Relaxed structures: HfTi3

Films of HfTi3 with (0001) faces were cut to different thicknesses. Each has the bulk's composition, and bare surfaces. The in-plane lattice was held at the bulk's, and all atoms relaxed.

The (0001) surface of HfTi3 (P63/mmc), 4.7 Å film, relaxed in r2SCAN (VASP):
8
Lattice="6.0252 0 0 -3.0126 5.218 0 0 0 15.3337" pbc="T T F"
Hf 3.013 1.739 6.234
Ti 0 1.847 6.737
Ti -1.413 4.294 6.737
Ti 1.413 4.294 6.737
Ti 1.6 0.924 8.597
Ti 4.426 0.924 8.597
Ti 3.013 3.371 8.597
Hf 0 3.479 9.1

The (0001) surface of HfTi3 (P63/mmc), 4.7 Å film, relaxed in PBEsol (GPAW):
8
Lattice="5.9595 0 0 -2.9797 5.161 0 0 0 15.3337" pbc="T T F"
Hf 2.98 1.72 6.239
Ti 0 1.82 6.745
Ti -1.403 4.251 6.745
Ti 1.403 4.251 6.745
Ti 1.576 0.91 8.589
Ti 4.383 0.91 8.589
Ti 2.98 3.341 8.589
Hf 0 3.441 9.095

The (0001) surface of HfTi3 (P63/mmc), 7.0 Å film, relaxed in r2SCAN (VASP):
12
Lattice="6.0252 0 0 -3.0126 5.218 0 0 0 17.6675" pbc="T T F"
Ti 0 1.631 6.553
Hf 3.013 1.739 6.573
Ti -1.6 4.403 6.553
Ti 1.6 4.403 6.553
Ti 1.454 0.84 8.834
Ti 4.571 0.84 8.834
Hf 0 3.479 8.834
Ti 3.013 3.539 8.834
Ti 0 1.631 11.115
Hf 3.013 1.739 11.094
Ti -1.6 4.403 11.115
Ti 1.6 4.403 11.115

The (0001) surface of HfTi3 (P63/mmc), 7.0 Å film, relaxed in PBEsol (GPAW):
12
Lattice="5.9595 0 0 -2.9797 5.161 0 0 0 17.6675" pbc="T T F"
Ti 0 1.618 6.583
Hf 2.98 1.72 6.566
Ti -1.579 4.352 6.583
Ti 1.579 4.352 6.583
Ti 1.452 0.838 8.834
Ti 4.507 0.838 8.834
Hf 0 3.441 8.834
Ti 2.98 3.484 8.834
Ti 0 1.618 11.085
Hf 2.98 1.72 11.101
Ti -1.579 4.352 11.085
Ti 1.579 4.352 11.085

The (0001) surface of HfTi3 (P63/mmc), 9.3 Å film, relaxed in r2SCAN (VASP):
16
Lattice="6.0252 0 0 -3.0126 5.218 0 0 0 20.0012" pbc="T T F"
Hf 3.013 1.739 6.527
Ti 0 1.631 6.557
Ti -1.6 4.402 6.557
Ti 1.6 4.402 6.557
Hf 0 3.479 8.732
Ti 1.48 0.855 8.762
Ti 4.545 0.855 8.762
Ti 3.013 3.509 8.762
Ti 0 1.709 11.24
Ti -1.532 4.363 11.24
Ti 1.532 4.363 11.24
Hf 3.013 1.739 11.269
Ti 1.413 0.816 13.444
Ti 4.613 0.816 13.444
Ti 3.013 3.587 13.444
Hf 0 3.479 13.474

The (0001) surface of HfTi3 (P63/mmc), 9.3 Å film, relaxed in PBEsol (GPAW):
16
Lattice="5.9595 0 0 -2.9797 5.161 0 0 0 20.0012" pbc="T T F"
Hf 2.98 1.72 6.546
Ti 0 1.653 6.599
Ti -1.548 4.335 6.599
Ti 1.548 4.335 6.599
Ti 1.453 0.839 8.766
Ti 4.506 0.839 8.766
Hf 0 3.441 8.787
Ti 2.98 3.483 8.766
Ti 0 1.678 11.235
Hf 2.98 1.72 11.214
Ti -1.526 4.322 11.235
Ti 1.526 4.322 11.235
Ti 1.431 0.826 13.403
Ti 4.528 0.826 13.403
Ti 2.98 3.508 13.403
Hf 0 3.441 13.456
